Relaxed structures: NdZnAsO

Films of NdZnAsO with (101) faces were cut to different thicknesses. Each has the bulk's composition, and bare surfaces. The in-plane lattice was held at the bulk's, and all atoms relaxed.

NdZnAsO (P4/nmm), spin-polarized, relaxed in r2SCAN:
{"group": "P4/nmm", "origin": 2, "cell": {"a": 4.035, "c": 8.928}, "sites": [["As", "2c", 0.25, 0.25, 0.1745], ["Nd", "2c", 0.25, 0.25, 0.6297], ["O", "2b", 0.25, 0.75, 0.5], ["Zn", "2a", 0.25, 0.75, 0]]}

The (101) surface of NdZnAsO (P4/nmm), 3.6 Å film, spin-polarized, relaxed in PBEsol:
8
Lattice="9.6172 0 0 0 3.9759 0 0 0 16.1132" pbc="T T F"
As 6.947 0 6.887
O 3.552 0 7.071
Nd 4.645 1.988 7.142
Zn 8.205 1.988 7.278
Zn 8.564 0 8.835
Nd 2.506 0 8.971
O 3.6 1.988 9.043
As 0.205 1.988 9.226
